Relaxed structures from a DFT study of In on Zr's site in Pb2ZrTiO6 (R3m)

They can include metastable forms and reference structures, such as a clean host or a free molecule. Learned potentials proposed many of the starting structures, and made any amorphous part.

A periodic cell (InO36Pb12Ti6Zr5, charge -1), relaxed in r2SCAN:
60
Lattice="5.7339 -6.621 -4.7477 -2.867 8.2762 -4.7477 5.7339 6.621 4.7477" pbc="T T T"
O 4.266 2.186 -7.585
Ti 2.892 1.677 -6.255
O 5.824 -1.659 -5.313
O 4.185 0.683 -5.268
O 2.975 3.297 -5.296
O 1.381 5.666 -5.327
O 7.101 5.693 -5.287
O 4.246 5.885 -5.302
Pb 2.947 -1.637 -4.808
Pb 5.726 3.332 -4.781
Zr 5.777 -0.001 -3.881
Zr 2.857 4.974 -3.873
Zr 8.594 4.962 -3.878
O 4.347 -1.045 -2.886
O 1.63 -0.751 -2.862
O 7.331 -0.776 -2.857
O 5.555 1.738 -2.868
O 7.135 3.942 -2.872
O 1.404 3.963 -2.871
O 4.43 4.189 -2.88
O 2.682 6.722 -2.875
O 1.664 9.224 -2.88
O 7.308 9.183 -2.878
O 8.372 6.686 -2.84
O 4.329 8.9 -2.816
Pb 5.602 -3.259 -2.464
Pb 8.711 1.652 -2.455
Pb -0.006 6.665 -2.466
Pb 5.769 6.679 -2.458
Pb 2.942 1.68 -2.423
Ti 2.809 -1.666 -1.501
Ti 8.562 -1.666 -1.506
Ti 0.025 3.316 -1.501
Ti 5.761 3.32 -1.495
Ti 2.864 8.283 -1.506
O 3.08 -0.014 -0.59
O 8.743 -0.006 -0.553
O 1.335 2.368 -0.563
O 4.25 2.614 -0.579
O 9.97 2.59 -0.559
O 5.819 4.97 -0.558
O 1.333 7.574 -0.578
O 7.069 7.584 -0.572
O 7.08 2.383 -0.528
O 4.197 7.346 -0.533
O 2.968 9.925 -0.548
O 4.279 12.555 -0.48
Pb 5.624 0.025 -0.051
Pb 5.735 9.932 -0.059
Pb 11.428 0.005 -0.027
Pb 2.949 4.932 -0.031
In 2.811 1.638 0.846
Zr 8.561 1.661 0.871
Zr 5.776 6.619 0.868
O 8.539 3.403 1.901
O 2.894 3.454 1.888
O 4.303 5.691 1.893
O 5.549 8.377 1.869
O 4.424 10.815 1.894
Pb 5.464 3.229 2.236

A periodic cell (InO36Pb12Ti6Zr5, charge +1), relaxed in r2SCAN:
60
Lattice="5.7339 -6.621 -4.7477 -2.867 8.2762 -4.7477 5.7339 6.621 4.7477" pbc="T T T"
O 4.162 2.252 -7.448
Ti 2.888 1.644 -6.17
O 5.734 -1.642 -5.321
O 1.425 5.741 -5.286
O 2.776 3.294 -5.194
O 4.267 5.823 -5.24
O 7.159 5.863 -5.233
O 4.115 0.735 -5.125
Pb 5.856 3.172 -4.883
Pb 2.945 -1.646 -4.777
Pb 0.198 3.29 -4.815
Pb 8.429 8.157 -4.743
Zr 5.753 -0.007 -3.897
Zr 8.668 4.902 -3.921
Zr 2.936 4.964 -3.802
O 7.291 -0.804 -2.852
O 5.715 1.754 -2.872
O 7.025 4.088 -2.945
O 1.282 4.2 -2.873
O 2.606 6.845 -2.891
O 4.338 -0.999 -2.804
O 1.612 -0.812 -2.834
O 8.411 6.603 -2.788
O 4.107 9.042 -2.827
O 7.166 9.001 -2.831
O 4.261 4.069 -2.616
Pb 0.087 6.422 -2.521
Pb 5.997 6.623 -2.503
Pb 5.622 -3.258 -2.41
Pb 8.635 1.483 -2.43
Pb 2.852 1.611 -2.444
Ti 5.888 3.392 -1.592
Ti 8.609 -1.747 -1.508
Ti 2.882 -1.637 -1.453
Ti -0.052 3.258 -1.493
Ti 2.99 8.191 -1.464
O 1.27 7.617 -0.671
O 2.651 9.952 -0.693
O 7.168 2.456 -0.581
O 1.465 2.566 -0.596
O 2.953 0 -0.542
O 8.598 -0.002 -0.542
O 10.057 2.452 -0.486
O 4.337 2.596 -0.491
O 5.89 4.98 -0.544
O 7.049 7.517 -0.54
O 4.322 12.459 -0.461
O 4.193 7.415 -0.419
Pb 5.833 -0.122 -0.259
Pb 2.866 4.806 -0.013
O 4.7 1.771 0.71
In 2.596 1.6 0.881
Zr 8.538 1.642 0.907
Zr 5.774 6.594 0.902
O 8.558 3.376 1.939
O 4.274 5.714 1.944
O 5.8 8.374 1.914
O 4.324 10.65 1.938
O 2.803 3.415 1.959
Pb 5.788 3.39 2.248

A periodic cell (InO36Pb12Ti6Zr5, charge +3), relaxed in r2SCAN:
60
Lattice="5.7339 -6.621 -4.7477 -2.867 8.2762 -4.7477 5.7339 6.621 4.7477" pbc="T T T"
O 4.228 2.094 -7.719
Ti 2.925 1.544 -6.303
O 5.848 -1.62 -5.411
O 1.419 5.546 -5.363
O 3.398 3.305 -5.308
O 4.221 0.704 -5.243
O 7.164 5.914 -5.248
O 4.239 6.054 -5.21
Pb 2.969 -1.726 -4.872
Pb 0.032 3.319 -4.842
Pb 5.558 3.019 -4.664
Zr 8.594 4.92 -3.985
Zr 5.8 -0.145 -3.932
Zr 2.878 5.037 -3.855
O 6.974 3.89 -3.143
O 7.355 -1.01 -2.962
O 4.044 9.039 -2.955
O 4.368 -1.104 -2.9
O 5.507 1.668 -2.863
O 1.369 3.993 -2.946
O 2.527 6.832 -2.868
O 1.621 -0.744 -2.808
O 4.37 4.138 -2.812
O 7.255 9.142 -2.803
O 8.371 6.571 -2.727
Pb 2.894 1.57 -2.56
Pb -0.051 6.556 -2.57
Pb 5.789 -3.372 -2.457
Pb 8.732 1.796 -2.505
Pb 5.925 6.547 -2.534
O 0.635 10.349 -1.943
Ti 2.922 -1.704 -1.52
Ti 8.653 -1.564 -1.47
Ti 0.033 3.288 -1.536
Ti 2.986 8.241 -1.466
Ti 5.714 3.283 -1.448
O 3.204 -0.073 -0.583
O 8.648 0.085 -0.608
O 1.369 2.406 -0.596
O 7.166 2.485 -0.631
O 5.881 4.995 -0.639
O 1.215 7.865 -0.618
O 3.051 9.934 -0.627
O 9.995 2.602 -0.511
O 4.17 7.293 -0.516
O 7.125 7.623 -0.503
O 4.309 12.539 -0.498
Pb 5.888 -0.081 -0.268
O 4.33 2.617 -0.344
Pb 3.077 4.911 -0.145
In 2.777 1.532 0.706
Zr 8.6 1.649 0.885
Zr 5.814 6.612 0.88
O 4.305 5.536 1.817
O 8.413 3.385 1.897
O 5.576 8.329 1.914
O 4.322 10.721 1.897
O 2.725 3.181 2.211
Pb 5.844 3.353 2.228
Pb 5.705 6.59 4.642

A periodic cell (InO36Pb12Ti6Zr5, charge +2, atomic moments summing to 0.9 μB), relaxed in r2SCAN:
60
Lattice="5.7339 -6.621 -4.7477 -2.867 8.2762 -4.7477 5.7339 6.621 4.7477" pbc="T T T"
O 4.23 2.196 -7.617
Ti 2.932 1.634 -6.232
O 5.77 -1.636 -5.387
O 1.395 5.594 -5.361
O 2.993 3.29 -5.275
O 4.219 5.976 -5.268
O 4.196 0.713 -5.207
O 7.101 5.818 -5.235
Pb 3.024 -1.678 -4.871
Pb 5.751 3.187 -4.785
Pb 0.104 3.286 -4.827
Pb 8.506 8.21 -4.742
Zr 5.852 -0.08 -3.918
Zr 8.595 4.91 -3.942
Zr 2.889 4.991 -3.873
O 4.393 -1.114 -2.903
O 7.371 -0.943 -2.915
O 1.333 4.04 -2.917
O 7.061 4 -2.89
O 2.562 6.84 -2.922
O 4.013 9.079 -2.921
O 1.66 -0.762 -2.823
O 5.579 1.659 -2.811
O 4.323 4.147 -2.767
O 8.404 6.627 -2.805
O 7.222 9.108 -2.834
Pb 3.049 1.651 -2.585
Pb 5.689 -3.344 -2.462
Pb 8.741 1.798 -2.482
Pb -0.01 6.525 -2.516
Pb 5.972 6.485 -2.48
O 0.807 10.552 -2.358
Ti 2.911 -1.701 -1.534
Ti 8.636 -1.571 -1.461
Ti 0.019 3.279 -1.525
Ti 5.757 3.266 -1.472
Ti 2.985 8.179 -1.466
O 1.298 7.636 -0.656
O 3.23 -0.098 -0.591
O 8.667 0.052 -0.568
O 1.35 2.426 -0.601
O 7.137 2.43 -0.57
O 5.806 4.965 -0.561
O 2.865 9.909 -0.621
O 4.281 2.583 -0.462
O 9.972 2.572 -0.521
O 4.201 7.303 -0.499
O 7.104 7.541 -0.524
O 4.282 12.5 -0.537
Pb 5.831 -0.104 -0.276
Pb 3.133 4.863 -0.156
In 2.736 1.488 0.625
Zr 8.556 1.635 0.888
Zr 5.839 6.595 0.907
O 8.448 3.376 1.901
O 4.342 5.514 1.876
O 5.571 8.336 1.9
O 4.332 10.705 1.887
O 2.736 3.326 2.027
Pb 5.894 3.35 2.265

A periodic cell (InO36Pb12Ti6Zr5, charge +3), relaxed in r2SCAN:
60
Lattice="5.7339 -6.621 -4.7477 -2.867 8.2762 -4.7477 5.7339 6.621 4.7477" pbc="T T T"
O 3.044 0.037 -7.528
O 4.097 2.604 -7.537
Ti 2.931 1.654 -6.201
O 7.322 6.049 -5.359
O 5.459 -1.715 -5.309
O 4.465 5.602 -5.313
O 4.397 0.993 -5.187
O 2.684 3.298 -5.239
O 1.465 5.949 -5.215
Pb 5.755 3.251 -4.89
Zr 5.77 -0.137 -3.907
Zr 2.89 4.951 -3.857
Zr 8.538 4.964 -3.85
O 3.143 -3.15 -2.894
O 7.162 -1.304 -2.916
O 6.449 1.613 -2.926
O 4.287 3.817 -2.874
O 6.895 4.321 -2.918
O 3.204 6.751 -2.895
O 1.394 8.695 -2.913
O 3.898 9.726 -2.921
O 4.094 -0.649 -2.823
O 0.336 1.716 -2.805
O 1.215 4.301 -2.816
O 7.055 8.936 -2.743
Pb 0.022 6.701 -2.571
Pb 5.745 -3.468 -2.517
Pb 2.92 1.615 -2.52
Pb 5.789 6.684 -2.525
Pb 8.59 1.709 -2.291
Pb 2.857 11.607 -2.269
Ti 2.788 8.234 -1.558
Ti 2.933 -1.699 -1.486
Ti 8.528 -1.61 -1.488
Ti 0.095 3.265 -1.499
Ti 5.717 3.406 -1.524
O 4.504 2.253 -0.658
O 7.393 2.727 -0.687
O 2.516 9.988 -0.668
O 2.578 -0.066 -0.619
O 10.112 2.219 -0.598
O 5.49 4.963 -0.563
O 1.563 7.203 -0.613
O 4.413 7.714 -0.641
O 4.378 12.115 -0.578
O 8.3 0.012 -0.517
O 7.278 7.285 -0.451
O 1.491 2.713 -0.443
Pb 2.891 4.954 -0.158
Pb 0.088 0.031 -0.075
Pb 5.647 0.061 -0.141
Pb 8.611 4.987 -0.149
Pb 5.761 9.897 -0.144
In 2.929 1.68 0.837
Zr 5.682 6.71 0.827
Zr 8.619 1.719 0.913
O 3.614 3.548 1.813
O 6.721 5.233 1.917
O 3.847 6.474 1.867
O 4.001 10.162 1.853

A periodic cell (InO36Pb12Ti6Zr5, charge +3), relaxed in HSE06:
60
Lattice="5.7339 -6.621 -4.7477 -2.867 8.2762 -4.7477 5.7339 6.621 4.7477" pbc="T T T"
O 4.208 2.097 -7.734
Pb 2.933 4.9 -7.167
Ti 2.943 1.521 -6.301
O 5.846 -1.628 -5.412
O 1.435 5.573 -5.37
O 4.228 0.673 -5.3
O 3.455 3.278 -5.294
O 7.17 5.929 -5.279
O 4.252 6.054 -5.205
Pb 2.95 -1.734 -4.83
Pb 0.036 3.321 -4.8
Pb 5.574 3.036 -4.65
Zr 8.603 4.912 -3.99
Zr 5.793 -0.15 -3.926
Zr 2.884 5.042 -3.827
O 6.965 3.91 -3.196
O 7.342 -0.998 -2.96
O 1.371 4.004 -2.952
O 4.047 9.049 -2.964
O 4.348 -1.074 -2.915
O 5.482 1.681 -2.918
O 2.557 6.827 -2.862
O 1.607 -0.767 -2.827
O 4.369 4.145 -2.816
O 8.372 6.575 -2.765
O 7.239 9.137 -2.812
Pb 2.876 1.567 -2.544
Pb 8.734 1.792 -2.478
Pb 5.949 6.526 -2.514
Pb -0.033 6.557 -2.538
O 0.591 10.336 -1.924
Ti 2.922 -1.703 -1.501
Ti 0.032 3.289 -1.521
Ti 2.995 8.253 -1.455
Ti 8.656 -1.57 -1.449
Ti 5.691 3.28 -1.432
O 7.146 2.487 -0.657
O 3.066 9.94 -0.651
O 3.152 -0.084 -0.592
O 8.627 0.071 -0.604
O 1.362 2.43 -0.604
O 5.857 4.982 -0.636
O 1.213 7.892 -0.631
O 10.002 2.588 -0.532
O 4.168 7.325 -0.514
O 7.158 7.601 -0.513
O 4.319 12.513 -0.52
O 4.329 2.599 -0.372
Pb 5.903 -0.104 -0.235
Pb 3.067 4.941 -0.102
In 2.758 1.54 0.696
Zr 8.605 1.651 0.894
Zr 5.818 6.615 0.889
O 4.295 5.567 1.804
O 8.429 3.387 1.883
O 5.601 8.334 1.896
O 4.321 10.712 1.881
O 2.737 3.166 2.221
Pb 5.856 3.349 2.248
Pb 5.7 6.594 4.671

A periodic cell (InO36Pb12Ti6Zr5, charge +2, net moment 1 μB), relaxed in HSE06:
60
Lattice="5.7339 -6.621 -4.7477 -2.867 8.2762 -4.7477 5.7339 6.621 4.7477" pbc="T T T"
O 4.169 2.301 -7.613
Ti 2.965 1.652 -6.232
O 5.65 -1.628 -5.385
O 1.441 5.628 -5.383
O 2.857 3.262 -5.265
O 4.255 5.912 -5.273
O 7.119 5.854 -5.253
O 4.206 0.783 -5.215
Pb 3.064 -1.642 -4.853
Pb 0.137 3.324 -4.806
Pb 5.83 3.202 -4.744
Pb 8.482 8.19 -4.694
Zr 5.869 -0.096 -3.907
Zr 8.607 4.904 -3.944
Zr 2.89 5.022 -3.896
O 4.324 -1.043 -2.91
O 7.31 -0.998 -2.897
O 5.627 1.665 -2.853
O 7.036 4.047 -2.866
O 1.282 4.148 -2.91
O 2.613 6.828 -2.928
O 7.167 9.008 -2.864
O 4.017 9.082 -2.897
O 4.265 4.024 -2.833
O 8.46 6.628 -2.838
Pb 3.214 1.816 -2.681
Pb 5.657 -3.345 -2.46
Pb 8.787 1.816 -2.487
Pb 0.059 6.484 -2.496
O 0.76 10.596 -2.475
Pb 6.039 6.546 -2.442
Ti 2.928 -1.692 -1.524
Ti 0.01 3.28 -1.519
Ti 8.647 -1.548 -1.445
Ti 5.782 3.286 -1.44
Ti 3.006 8.19 -1.431
O 1.351 7.524 -0.652
O 8.587 0.038 -0.558
O 1.315 2.547 -0.557
O 4.265 2.513 -0.556
O 2.794 9.849 -0.564
O 3.157 -0.2 -0.513
O 7.113 2.463 -0.537
O 9.968 2.531 -0.543
O 5.689 4.936 -0.544
O 4.221 7.333 -0.486
O 7.133 7.428 -0.536
O 4.333 12.373 -0.54
Pb 5.862 -0.118 -0.229
Pb 3.154 4.954 -0.162
In 2.682 1.474 0.515
Zr 8.548 1.634 0.89
Zr 5.855 6.614 0.932
O 8.544 3.342 1.905
O 4.269 5.591 1.864
O 7.274 5.672 1.95
O 5.623 8.347 1.906
O 4.289 10.64 1.878
O 2.81 3.337 2.035
Pb 6.012 3.428 2.252

A periodic cell (InO36Pb12Ti6Zr5, charge +1), relaxed in HSE06:
60
Lattice="5.7339 -6.621 -4.7477 -2.867 8.2762 -4.7477 5.7339 6.621 4.7477" pbc="T T T"
O 4.124 2.273 -7.464
Ti 2.91 1.654 -6.16
O 5.733 -1.651 -5.325
O 1.417 5.773 -5.297
O 4.261 5.829 -5.251
O 7.14 5.831 -5.26
O 4.146 0.768 -5.16
O 2.775 3.301 -5.21
Pb 5.872 3.161 -4.84
Pb 0.208 3.29 -4.774
Pb 2.938 -1.647 -4.74
Pb 8.425 8.162 -4.709
Zr 5.748 -0.007 -3.889
Zr 8.681 4.897 -3.916
Zr 2.957 4.954 -3.794
O 7.279 -0.801 -2.863
O 5.741 1.751 -2.896
O 7.053 4.078 -2.929
O 1.304 4.2 -2.88
O 2.637 6.833 -2.886
O 4.31 -0.964 -2.822
O 8.414 6.606 -2.827
O 4.101 9.048 -2.842
O 7.145 9.002 -2.846
O 4.301 4.069 -2.667
Pb 0.117 6.405 -2.478
Pb 6.022 6.627 -2.471
Pb 5.604 -3.248 -2.371
Pb 8.628 1.469 -2.406
Pb 2.845 1.605 -2.413
Ti 5.908 3.405 -1.583
Ti 8.606 -1.765 -1.495
Ti -0.065 3.255 -1.481
Ti 3.009 8.182 -1.452
Ti 2.863 -1.629 -1.434
O 1.302 7.6 -0.671
O 2.676 9.936 -0.684
O 8.591 -0.013 -0.552
O 1.436 2.55 -0.605
O 7.161 2.459 -0.585
O 5.885 4.972 -0.554
O 2.894 -0.012 -0.549
O 10.055 2.462 -0.507
O 4.349 2.577 -0.509
O 7.079 7.5 -0.542
O 4.316 12.441 -0.487
O 4.213 7.425 -0.441
Pb 5.836 -0.124 -0.213
Pb 2.862 4.834 0.034
O 4.637 1.781 0.671
In 2.558 1.619 0.882
Zr 8.533 1.641 0.908
Zr 5.782 6.598 0.907
O 2.782 3.441 1.943
O 8.56 3.378 1.919
O 4.265 5.724 1.92
O 7.327 5.795 1.906
O 5.792 8.372 1.901
O 4.348 10.666 1.919
Pb 5.78 3.367 2.264

A periodic cell (InO36Pb12Ti6Zr5, charge -1), relaxed in HSE06:
60
Lattice="5.7339 -6.621 -4.7477 -2.867 8.2762 -4.7477 5.7339 6.621 4.7477" pbc="T T T"
O 4.173 2.292 -7.59
Ti 2.889 1.687 -6.235
O 5.722 -1.654 -5.334
O 4.258 0.79 -5.301
O 2.849 3.297 -5.312
O 1.445 5.775 -5.341
O 4.315 5.795 -5.314
O 7.154 5.777 -5.32
Pb 2.934 -1.64 -4.747
Pb 5.701 3.335 -4.728
Pb 8.572 8.266 -4.713
Zr 5.773 0.007 -3.875
Zr 2.849 4.983 -3.867
Zr 8.592 4.951 -3.884
O 4.285 -0.926 -2.901
O 7.266 -0.886 -2.871
O 5.681 1.749 -2.885
O 1.337 4.071 -2.891
O 4.363 4.096 -2.892
O 7.066 4.064 -2.893
O 2.791 6.726 -2.882
O 8.503 6.68 -2.871
O 4.252 9 -2.858
O 1.608 9.137 -2.876
O 7.227 9.051 -2.884
Pb 5.584 -3.234 -2.424
Pb 8.746 1.615 -2.419
Pb 2.956 1.676 -2.382
Pb -0.034 6.704 -2.412
Pb 5.794 6.685 -2.402
Ti 2.793 -1.671 -1.489
Ti 8.562 -1.665 -1.485
Ti 0.016 3.331 -1.495
Ti 5.771 3.321 -1.492
Ti 2.882 8.263 -1.485
O 2.945 -0.02 -0.603
O 8.642 0.004 -0.582
O 1.403 2.497 -0.597
O 4.322 2.514 -0.603
O 7.15 2.482 -0.559
O 10.032 2.492 -0.581
O 5.734 4.963 -0.571
O 4.277 7.442 -0.564
O 1.407 7.473 -0.588
O 7.133 7.464 -0.581
O 2.869 9.921 -0.573
O 4.346 12.448 -0.502
Pb 5.621 0.041 0.008
Pb 2.931 4.924 0.019
Pb 5.727 9.922 -0.002
In 2.798 1.646 0.852
Zr 8.563 1.65 0.872
Zr 5.778 6.606 0.879
O 8.671 3.401 1.87
O 2.998 3.474 1.877
O 4.232 5.8 1.868
O 7.303 5.758 1.88
O 5.676 8.372 1.855
O 4.365 10.707 1.866
Pb 5.443 3.175 2.257

A periodic cell (InO36Pb12Ti6Zr5, charge +3), relaxed in HSE06:
60
Lattice="5.7339 -6.621 -4.7477 -2.867 8.2762 -4.7477 5.7339 6.621 4.7477" pbc="T T T"
O 4.103 2.58 -7.539
Pb 2.884 4.776 -7.235
Ti 2.931 1.649 -6.174
O 7.307 6.045 -5.368
O 5.487 -1.732 -5.306
O 4.468 5.614 -5.315
O 4.378 0.96 -5.204
O 2.712 3.287 -5.242
O 1.459 5.915 -5.223
Pb 2.909 -1.625 -4.871
Pb 5.753 3.259 -4.857
Zr 5.786 -0.15 -3.89
Zr 8.526 4.965 -3.858
Zr 2.884 4.946 -3.828
O 6.485 1.578 -2.95
O 3.891 9.79 -2.953
O 3.141 -3.125 -2.913
O 7.179 -1.308 -2.919
O 4.289 3.823 -2.879
O 6.88 4.318 -2.949
O 3.188 6.743 -2.901
O 1.401 8.685 -2.925
O 4.118 -0.656 -2.827
O 0.333 1.72 -2.815
O 1.229 4.278 -2.811
O 8.743 6.656 -2.795
O 7.05 8.972 -2.758
Pb 2.931 1.597 -2.496
Pb 0.024 6.726 -2.549
Pb 5.799 6.703 -2.503
Pb 8.584 1.729 -2.283
Pb 2.849 11.617 -2.256
Ti 2.954 -1.725 -1.459
Ti 8.513 -1.604 -1.456
Ti 0.115 3.259 -1.473
Ti 5.713 3.433 -1.524
Ti 2.777 8.222 -1.548
O 4.513 2.269 -0.681
O 7.4 2.736 -0.719
O 4.4 7.719 -0.659
O 2.507 9.989 -0.696
O 2.61 -0.093 -0.632
O 10.108 2.238 -0.612
O 5.493 4.969 -0.597
O 1.56 7.215 -0.636
O 4.37 12.117 -0.595
O 8.306 0.004 -0.514
O 7.26 7.309 -0.46
O 1.488 2.69 -0.448
Pb 5.652 0.074 -0.108
Pb 2.885 4.937 -0.113
Pb 5.768 9.893 -0.107
Pb 0.092 0.02 -0.032
In 2.935 1.679 0.848
Zr 5.672 6.715 0.839
Zr 8.618 1.744 0.902
O 3.64 3.535 1.801
O 3.96 10.143 1.821
O 6.65 5.217 1.89
O 3.834 6.535 1.855

A periodic cell (InO36Pb12Ti6Zr5, charge +3), relaxed in DD-RSH-CAM:
60
Lattice="5.7339 -6.621 -4.7477 -2.867 8.2762 -4.7477 5.7339 6.621 4.7477" pbc="T T T"
O 4.184 2.122 -7.72
Pb 2.944 4.906 -7.122
Ti 2.95 1.514 -6.303
O 5.819 -1.628 -5.411
O 1.455 5.613 -5.362
O 4.25 0.665 -5.34
O 3.465 3.26 -5.289
O 7.179 5.933 -5.3
O 4.261 6.033 -5.216
Pb 0.031 3.328 -4.764
Pb 5.583 3.035 -4.675
Zr 8.604 4.911 -3.993
Zr 5.776 -0.162 -3.92
Zr 2.889 5.038 -3.807
O 6.953 3.923 -3.236
O 5.491 1.698 -2.97
O 4.32 -1.04 -2.916
O 7.321 -1 -2.95
O 1.365 4.034 -2.942
O 4.056 9.049 -2.948
O 4.374 4.129 -2.832
O 8.393 6.593 -2.795
O 2.613 6.819 -2.844
O 7.234 9.113 -2.829
Pb 2.884 1.561 -2.506
Pb 5.972 6.522 -2.486
Pb -0.019 6.564 -2.498
Pb 8.717 1.793 -2.444
O 0.566 10.341 -1.925
Ti 2.925 -1.702 -1.494
Ti 0.026 3.292 -1.519
Ti 8.659 -1.571 -1.45
Ti 5.666 3.28 -1.445
Ti 3.01 8.253 -1.445
O 7.131 2.49 -0.68
O 3.059 9.95 -0.657
O 3.088 -0.075 -0.61
O 8.596 0.066 -0.6
O 1.352 2.445 -0.612
O 9.993 2.566 -0.561
O 5.821 4.963 -0.632
O 1.228 7.886 -0.65
O 4.179 7.339 -0.505
O 7.171 7.544 -0.536
O 4.326 12.477 -0.548
O 4.308 2.575 -0.424
Pb 5.954 -0.12 -0.205
Pb 3.08 4.971 -0.079
Pb 8.658 4.886 -0.048
In 2.736 1.559 0.695
Zr 8.609 1.648 0.899
Zr 5.817 6.62 0.895
O 4.272 5.6 1.814
O 8.461 3.389 1.872
O 7.328 5.814 1.91
O 5.647 8.349 1.889
O 4.329 10.705 1.857
O 2.75 3.172 2.225
Pb 5.871 3.352 2.274
Pb 5.701 6.586 4.697

A periodic cell (InO36Pb12Ti6Zr5, charge +2, net moment 1 μB), relaxed in DD-RSH-CAM:
60
Lattice="5.7339 -6.621 -4.7477 -2.867 8.2762 -4.7477 5.7339 6.621 4.7477" pbc="T T T"
O 4.136 2.32 -7.629
Ti 2.96 1.651 -6.236
O 5.642 -1.625 -5.391
O 1.456 5.668 -5.383
O 4.225 0.799 -5.253
O 2.847 3.268 -5.288
O 4.258 5.915 -5.274
O 7.124 5.851 -5.267
Pb 3.063 -1.638 -4.826
Pb 0.115 3.328 -4.773
Pb 5.825 3.206 -4.726
Pb 8.473 8.192 -4.677
Zr 5.875 -0.105 -3.902
Zr 8.603 4.9 -3.942
Zr 2.886 5.008 -3.886
O 4.306 -1.009 -2.923
O 7.307 -0.982 -2.875
O 5.635 1.671 -2.875
O 4.272 4.01 -2.854
O 7.034 4.048 -2.869
O 1.269 4.167 -2.917
O 8.464 6.632 -2.855
O 2.654 6.815 -2.914
O 7.159 8.998 -2.875
O 4.031 9.074 -2.885
Pb 3.245 1.778 -2.658
Pb 8.774 1.816 -2.457
Pb 0.064 6.486 -2.459
O 0.718 10.612 -2.514
Pb 5.65 -3.367 -2.43
Pb 6.046 6.547 -2.422
Ti 2.923 -1.696 -1.524
Ti 0.007 3.28 -1.52
Ti 8.643 -1.546 -1.437
Ti 5.779 3.282 -1.441
Ti 3.02 8.183 -1.419
O 3.105 -0.188 -0.553
O 4.272 2.497 -0.585
O 9.975 2.518 -0.56
O 1.316 2.566 -0.57
O 1.382 7.492 -0.649
O 2.793 9.84 -0.568
O 4.34 12.354 -0.554
O 8.573 0.03 -0.545
O 7.118 2.464 -0.547
O 5.672 4.923 -0.543
O 4.239 7.332 -0.484
O 7.149 7.408 -0.539
Pb 5.884 -0.155 -0.195
Pb 3.172 4.984 -0.145
In 2.661 1.476 0.498
Zr 8.544 1.636 0.896
Zr 5.857 6.621 0.943
O 8.571 3.346 1.899
O 4.261 5.62 1.869
O 7.265 5.65 1.936
O 5.645 8.36 1.893
O 4.29 10.638 1.867
O 2.802 3.357 2.028
Pb 6.007 3.428 2.276

A periodic cell (InO36Pb12Ti6Zr5, charge +1), relaxed in DD-RSH-CAM:
60
Lattice="5.7339 -6.621 -4.7477 -2.867 8.2762 -4.7477 5.7339 6.621 4.7477" pbc="T T T"
O 4.081 2.299 -7.485
Ti 2.917 1.662 -6.15
O 5.733 -1.652 -5.336
O 1.411 5.787 -5.306
O 4.253 5.832 -5.267
O 7.135 5.824 -5.275
O 4.173 0.793 -5.18
O 2.767 3.306 -5.214
Pb 5.904 3.147 -4.82
Pb 0.214 3.293 -4.755
Pb 2.93 -1.65 -4.715
Pb 8.42 8.163 -4.684
Zr 5.738 -0.008 -3.884
Zr 8.681 4.894 -3.909
Zr 2.971 4.957 -3.789
O 7.273 -0.811 -2.873
O 5.769 1.755 -2.908
O 7.064 4.073 -2.919
O 1.315 4.207 -2.888
O 2.663 6.833 -2.882
O 4.078 9.058 -2.853
O 4.286 -0.941 -2.83
O 8.417 6.612 -2.84
O 7.125 8.988 -2.846
O 4.336 4.069 -2.702
Pb 0.142 6.399 -2.453
Pb 8.615 1.463 -2.387
Pb 2.819 1.592 -2.372
Pb 6.04 6.622 -2.447
Pb 5.594 -3.241 -2.342
Ti 5.907 3.404 -1.578
Ti 8.601 -1.76 -1.488
Ti -0.072 3.256 -1.481
Ti 2.848 -1.633 -1.432
Ti 3.023 8.178 -1.439
O 1.335 7.576 -0.67
O 2.687 9.925 -0.677
O 2.861 -0.013 -0.564
O 8.582 -0.012 -0.555
O 7.16 2.453 -0.59
O 1.426 2.551 -0.619
O 5.886 4.965 -0.556
O 10.044 2.459 -0.525
O 4.351 2.571 -0.541
O 4.246 7.425 -0.457
O 7.104 7.482 -0.54
O 4.303 12.43 -0.501
Pb 5.846 -0.12 -0.185
Pb 2.862 4.84 0.06
O 4.61 1.787 0.635
In 2.539 1.63 0.887
Zr 8.525 1.647 0.919
Zr 5.777 6.6 0.911
O 8.566 3.383 1.907
O 2.782 3.454 1.94
O 4.253 5.724 1.905
O 7.314 5.778 1.904
O 5.806 8.379 1.891
O 4.372 10.679 1.91
Pb 5.766 3.345 2.287

A periodic cell (InO36Pb12Ti6Zr5, charge -1), relaxed in DD-RSH-CAM:
60
Lattice="5.7339 -6.621 -4.7477 -2.867 8.2762 -4.7477 5.7339 6.621 4.7477" pbc="T T T"
O 4.147 2.313 -7.597
Ti 2.886 1.688 -6.237
O 1.444 5.787 -5.351
O 5.709 -1.656 -5.346
O 4.266 0.807 -5.315
O 2.836 3.296 -5.323
O 4.314 5.793 -5.324
O 7.15 5.784 -5.327
Pb 2.946 -1.636 -4.726
Pb 5.702 3.331 -4.705
Pb 2.746 8.311 -4.718
Pb 8.565 8.268 -4.691
Zr 5.782 0.007 -3.869
Zr 2.849 4.982 -3.863
Zr 8.592 4.955 -3.881
O 4.284 -0.915 -2.913
O 7.266 -0.896 -2.875
O 5.701 1.749 -2.892
O 1.324 4.087 -2.899
O 4.355 4.083 -2.899
O 7.057 4.077 -2.897
O 2.806 6.724 -2.888
O 8.519 6.679 -2.876
O 4.237 9.016 -2.866
O 7.208 9.033 -2.888
O 1.595 9.117 -2.875
Pb 5.589 -3.241 -2.403
Pb 8.747 1.621 -2.398
Pb 2.957 1.673 -2.356
Pb -0.027 6.704 -2.388
Pb 5.792 6.688 -2.383
Ti 2.791 -1.675 -1.489
Ti 8.56 -1.663 -1.484
Ti 0.018 3.333 -1.499
Ti 5.778 3.324 -1.492
Ti 2.879 8.265 -1.489
O 2.933 -0.025 -0.611
O 8.635 0.002 -0.59
O 1.412 2.509 -0.611
O 4.335 2.503 -0.612
O 7.16 2.494 -0.571
O 10.044 2.484 -0.591
O 5.724 4.958 -0.577
O 1.419 7.459 -0.596
O 4.284 7.452 -0.579
O 7.143 7.451 -0.589
O 2.852 9.915 -0.581
O 4.348 12.441 -0.511
Pb 2.947 4.928 0.038
Pb 5.723 9.924 0.017
In 2.792 1.646 0.858
Zr 8.556 1.653 0.877
Zr 5.786 6.607 0.885
O 5.691 8.372 1.848
O 8.682 3.401 1.866
O 3.01 3.475 1.878
O 7.302 5.747 1.876
O 4.233 5.805 1.858
O 4.356 10.692 1.858
Pb 5.434 3.174 2.276
